Relaxed structures: MnFe2Ga

In MnFe2Ga, every Ga atom was replaced by Al or In. Each began in the structure of MnFe2Ga, and the atoms and the lattice relaxed within its symmetry.

MnFe2Ga (Fm-3m), spin-polarized, not the ground state, relaxed in LAK (VASP):
{"group": "Fm-3m", "cell": {"a": 6.026}, "sites": [["Fe", "8c", 0.25, 0.25, 0.25], ["Ga", "4b", 0, 0, 0.5], ["Mn", "4a", 0, 0, 0]]}

MnFe2Ga (Fm-3m), spin-polarized, not the ground state, relaxed in MS-B86bl (VASP) (doubtful):
{"group": "Fm-3m", "cell": {"a": 5.722}, "sites": [["Fe", "8c", 0.25, 0.25, 0.25], ["Ga", "4b", 0, 0, 0.5], ["Mn", "4a", 0, 0, 0]]}

MnFe2Al (Fm-3m), spin-polarized, not the ground state, relaxed in LAK (VASP):
{"group": "Fm-3m", "cell": {"a": 6.009}, "sites": [["Al", "4b", 0, 0, 0.5], ["Fe", "8c", 0.25, 0.25, 0.25], ["Mn", "4a", 0, 0, 0]]}

MnFe2Al (Fm-3m), spin-polarized, not the ground state, relaxed in MS-B86bl (VASP):
{"group": "Fm-3m", "cell": {"a": 5.628}, "sites": [["Al", "4b", 0, 0, 0.5], ["Fe", "8c", 0.25, 0.25, 0.25], ["Mn", "4a", 0, 0, 0]]}

MnFe2Al (Fm-3m), spin-polarized, not the ground state, relaxed in HSE06 (our DFT code) (doubtful):
{"group": "Fm-3m", "cell": {"a": 6.086}, "sites": [["Al", "4b", 0, 0, 0.5], ["Fe", "8c", 0.25, 0.25, 0.25], ["Mn", "4a", 0, 0, 0]]}

MnFe2In (Fm-3m), spin-polarized, not the ground state, relaxed in PBEsol (VASP):
{"group": "Fm-3m", "cell": {"a": 5.953}, "sites": [["Fe", "8c", 0.25, 0.25, 0.25], ["In", "4b", 0, 0, 0.5], ["Mn", "4a", 0, 0, 0]]}

MnFe2In (Fm-3m), spin-polarized, not the ground state, relaxed in LAK (VASP):
{"group": "Fm-3m", "cell": {"a": 6.317}, "sites": [["Fe", "8c", 0.25, 0.25, 0.25], ["In", "4b", 0, 0, 0.5], ["Mn", "4a", 0, 0, 0]]}

MnFe2In (Fm-3m), spin-polarized, not the ground state, relaxed in MS-B86bl (VASP):
{"group": "Fm-3m", "cell": {"a": 6.078}, "sites": [["Fe", "8c", 0.25, 0.25, 0.25], ["In", "4b", 0, 0, 0.5], ["Mn", "4a", 0, 0, 0]]}

MnFe2In (Fm-3m), spin-polarized, not the ground state, relaxed in HSE06 (our DFT code):
{"group": "Fm-3m", "cell": {"a": 6.353}, "sites": [["Fe", "8c", 0.25, 0.25, 0.25], ["In", "4b", 0, 0, 0.5], ["Mn", "4a", 0, 0, 0]]}

MnFe2Al (Fm-3m), held on the lattice of MnFe2Ga, spin-polarized, relaxed in r2SCAN (our DFT code):
{"group": "Fm-3m", "cell": {"a": 5.834}, "sites": [["Al", "4b", 0, 0, 0.5], ["Fe", "8c", 0.25, 0.25, 0.25], ["Mn", "4a", 0, 0, 0]]}

MnFe2Al (Fm-3m), held on the lattice of MnFe2Ga, spin-polarized, relaxed in PBEsol (VASP):
{"group": "Fm-3m", "cell": {"a": 5.614}, "sites": [["Al", "4b", 0, 0, 0.5], ["Fe", "8c", 0.25, 0.25, 0.25], ["Mn", "4a", 0, 0, 0]]}

MnFe2Al (Fm-3m), held on the lattice of MnFe2Ga, spin-polarized, relaxed in LDA (our DFT code):
{"group": "Fm-3m", "cell": {"a": 5.552}, "sites": [["Al", "4b", 0, 0, 0.5], ["Fe", "8c", 0.25, 0.25, 0.25], ["Mn", "4a", 0, 0, 0]]}

MnFe2Al (Fm-3m), held on the lattice of MnFe2Ga, spin-polarized, relaxed in LAK (VASP):
{"group": "Fm-3m", "cell": {"a": 6.026}, "sites": [["Al", "4b", 0, 0, 0.5], ["Fe", "8c", 0.25, 0.25, 0.25], ["Mn", "4a", 0, 0, 0]]}

MnFe2Al (Fm-3m), held on the lattice of MnFe2Ga, spin-polarized, relaxed in MS-B86bl (VASP):
{"group": "Fm-3m", "cell": {"a": 5.722}, "sites": [["Al", "4b", 0, 0, 0.5], ["Fe", "8c", 0.25, 0.25, 0.25], ["Mn", "4a", 0, 0, 0]]}

MnFe2Al (Fm-3m), held on the lattice of MnFe2Ga, spin-polarized, relaxed in HSE06 (our DFT code) (doubtful):
{"group": "Fm-3m", "cell": {"a": 6.096}, "sites": [["Al", "4b", 0, 0, 0.5], ["Fe", "8c", 0.25, 0.25, 0.25], ["Mn", "4a", 0, 0, 0]]}
